Relaxed structures from a DFT study of interstitial F in MgO (Fm-3m)

They can include metastable forms and reference structures, such as a clean host or a free molecule. Learned potentials proposed many of the starting structures, and made any amorphous part.

A periodic cell (FMg39O39, charge -1), relaxed in DD-RSH-CAM:
79
Lattice="-6.306 4.204 6.306 -6.306 -6.306 4.204 6.306 4.204 6.306" pbc="T T T"
O -2.109 -2.111 2.107
Mg -2.073 -0.031 2.08
O 0.001 -0.002 2.103
F -3.159 1.048 3.161
Mg -4.198 -4.192 4.204
O -4.203 -2.102 4.204
Mg -2.073 -2.131 4.23
Mg -4.243 -0.033 4.231
Mg 0.029 -0.033 4.228
Mg -2.069 2.133 4.225
O 0.001 2.102 4.197
Mg 2.097 2.091 4.197
O -1.886 -0.215 4.405
O -4.421 2.316 4.41
O 2.104 2.047 6.249
Mg -6.28 -4.176 6.276
O -4.202 -4.196 6.315
Mg -4.193 -2.096 6.31
O -6.256 -2.049 6.302
Mg -6.301 0.013 6.307
O -4.199 0.005 6.307
Mg -2.074 -0.027 6.325
O 0.052 -0.011 6.348
Mg -4.233 2.13 6.326
O -2.106 2.103 6.298
Mg 0.002 2.091 6.301
Mg 2.075 4.174 6.279
O 4.2 4.2 6.307
O -2.107 -2.157 6.356
O -6.361 2.102 6.36
O 1.892 3.994 8.197
O -8.414 -2.096 8.398
Mg -6.312 -2.099 8.391
O -4.208 -2.106 8.41
Mg -2.111 -2.105 8.418
Mg -8.406 -0.001 8.405
O -6.306 -0.002 8.405
Mg -4.206 -0.001 8.405
O -2.123 -0.001 8.404
Mg -0.003 -0.001 8.405
Mg -6.313 2.097 8.42
O -4.208 2.103 8.399
Mg -2.111 2.102 8.391
O -0.053 2.056 8.395
Mg 2.074 2.074 8.379
Mg -4.21 4.213 8.408
O -2.105 4.214 8.396
Mg -0.027 4.175 8.374
Mg -8.421 -2.097 10.498
O -6.359 -2.105 10.452
Mg 0 -2.094 10.51
O -8.405 0.003 10.51
Mg -6.299 -0.016 10.504
O -4.198 -0.009 10.502
Mg -2.077 0.023 10.484
O 0.048 0.009 10.464
O -6.251 2.043 10.508
Mg -4.191 2.091 10.501
Mg -0.005 2.101 10.497
O -2.105 2.153 10.455
O -4.202 4.193 10.495
Mg -2.098 4.206 10.496
O -0.003 4.206 10.508
O -2.105 6.293 10.516
Mg -0.03 6.335 10.537
O -10.508 -2.049 10.562
O -1.896 0.204 12.407
Mg -8.403 -0.005 12.619
O -6.308 -0.006 12.608
Mg -4.235 0.026 12.584
Mg -6.31 2.099 12.619
O -4.202 2.099 12.606
Mg -2.076 2.126 12.581
Mg -4.196 4.189 12.607
O -2.099 4.198 12.606
Mg -2.115 6.299 12.619
O -6.361 2.148 14.721
Mg -4.233 2.129 14.738
O -4.186 4.203 14.712

A periodic cell (FMg39O39, charge +3, net moment 2 μB), relaxed in HSE06:
79
Lattice="-6.306 4.204 6.306 -6.306 -6.306 4.204 6.306 4.204 6.306" pbc="T T T"
O -2.124 -2.136 2.084
Mg -2.131 -0.031 2.09
O -0.02 -0.025 2.104
Mg -4.232 -4.224 4.128
Mg -2.117 -2.122 4.07
O -4.23 -2.138 4.238
Mg -4.227 -0.014 4.194
O -2.129 -0.019 4.2
Mg -0.019 -0.022 4.205
O -4.224 2.086 4.206
Mg -2.131 2.098 4.188
O -0.012 2.085 4.183
Mg 2.079 2.079 4.279
Mg -6.445 -4.253 6.307
F -4.337 -4.331 6.309
O -2.674 -2.668 6.339
O -6.389 -2.139 6.304
Mg -4.479 -1.964 6.302
O -1.746 -1.75 6.261
Mg -6.376 0.026 6.3
O -4.227 0.001 6.298
O 0.014 0.013 6.297
Mg -2.129 0.179 6.297
O -6.333 2.094 6.303
Mg -4.25 2.099 6.296
O -2.128 2.125 6.298
Mg -0.005 2.099 6.302
O 2.086 2.097 6.311
Mg -6.32 4.188 6.314
O -4.227 4.204 6.334
Mg -2.127 4.168 6.295
O -0.023 4.189 6.319
Mg 2.071 4.19 6.313
O 4.181 4.188 6.323
O -8.435 -2.121 8.414
Mg -6.357 -2.126 8.431
O -4.24 -2.134 8.378
Mg -8.426 -0.038 8.399
O -6.332 -0.029 8.4
Mg -4.229 -0.02 8.41
O -2.128 -0.033 8.392
Mg -0.025 -0.028 8.394
Mg -6.326 2.068 8.399
O -4.227 2.053 8.399
Mg -2.118 2.074 8.419
O -0.022 2.066 8.405
Mg 2.073 2.074 8.397
Mg -4.249 4.066 8.414
O -2.138 4.131 8.416
Mg 0.023 4.132 8.415
O 2.084 4.168 8.412
Mg -2.122 -2.124 8.539
Mg -6.314 -0.021 10.497
O -4.225 -0.028 10.506
Mg -2.132 -0.013 10.506
O -0.013 -0.024 10.528
O -6.321 2.073 10.509
Mg -4.206 2.069 10.495
O -2.127 2.07 10.505
Mg -0.049 2.07 10.489
O -4.223 4.192 10.49
Mg -2.13 4.157 10.532
O -0.025 4.178 10.509
O -2.132 6.277 10.485
Mg -0.01 6.288 10.519
O -8.441 -0.025 10.55
Mg -8.265 -0.265 12.617
O -6.299 -0.022 12.613
Mg -4.205 -0.047 12.613
O -2.147 -0.033 12.608
Mg -6.12 2.075 12.609
O -4.176 2.079 12.61
Mg -2.136 2.087 12.613
Mg -4.205 4.205 12.611
O -2.128 4.19 12.612
Mg -2.123 6.284 12.621
O -6.33 2.078 14.703
Mg -4.21 2.076 14.733
O -4.222 4.177 14.707

A periodic cell (FMg39O39, atomic moments summing to 0.9 μB), relaxed in r2SCAN:
79
Lattice="-6.306 4.204 6.306 -6.306 -6.306 4.204 6.306 4.204 6.306" pbc="T T T"
O -2.139 -2.147 2.1
O -0.115 -0.116 2.12
Mg -2.136 -0.043 2.092
Mg -4.205 -4.211 4.037
O -4.219 -2.135 4.198
Mg -2.108 -2.115 4.209
Mg -4.217 -0.011 4.173
O -2.129 -0.007 4.193
Mg -0.021 -0.02 4.176
O -4.213 2.067 4.168
Mg -2.128 2.088 4.199
O -0.003 2.091 4.172
Mg 2.099 2.1 4.336
F -4.832 -4.825 5.688
O -4.181 4.092 6.194
Mg -6.481 -4.205 6.301
O -6.31 -2.128 6.287
Mg -4.21 -1.968 6.295
O -2.02 -2.027 6.286
Mg -6.329 -0.004 6.287
O -4.222 0.016 6.284
Mg -2.089 0.007 6.287
O 0.014 0.014 6.279
O -6.302 2.077 6.312
Mg -4.214 2.072 6.273
O -2.1 2.084 6.289
Mg -0.018 2.097 6.297
O 2.092 2.096 6.322
Mg -2.121 4.182 6.281
O -0.018 4.193 6.3
O 4.187 4.193 6.304
Mg 6.304 4.204 6.305
O -3.726 -3.739 6.765
O -8.406 -2.118 8.377
Mg -6.302 -2.111 8.397
Mg -2.111 -2.118 8.392
Mg -8.411 -0.023 8.382
O -6.326 -0.014 8.393
Mg -4.214 0.003 8.412
O -2.13 0.001 8.372
Mg -0.038 -0.017 8.37
Mg -6.342 2.067 8.403
O -4.209 2.057 8.403
Mg -2.098 2.078 8.395
O -0.01 2.099 8.384
Mg 2.087 2.091 8.387
Mg -4.203 4.036 8.406
O -2.126 4.198 8.393
Mg -0.003 4.177 8.397
O 2.087 4.182 8.395
O -4.223 -2.027 8.482
O -0.114 0.017 10.395
Mg -4.21 -2.089 10.517
O -8.432 -0.021 10.506
Mg -6.307 -0.016 10.487
O -4.218 0.005 10.515
Mg -2.137 -0.014 10.466
O -6.308 2.073 10.504
Mg -4.216 2.083 10.514
O -2.127 2.107 10.496
Mg -0.023 2.076 10.487
O -4.216 4.205 10.481
Mg -2.105 4.21 10.5
O -0.003 4.178 10.494
Mg 0.014 6.298 10.526
O -2.02 6.288 10.586
Mg -8.261 -0.011 12.603
O -6.278 -0.02 12.598
Mg -4.215 -0.014 12.599
O -2.152 -0.007 12.598
Mg -6.293 2.115 12.6
O -4.212 2.099 12.597
Mg -2.125 2.106 12.592
Mg -4.211 4.192 12.6
O -2.113 4.187 12.6
Mg -2.084 6.302 12.623
O -6.305 2.09 14.693
Mg -4.215 2.062 14.679
O -4.215 4.186 14.666
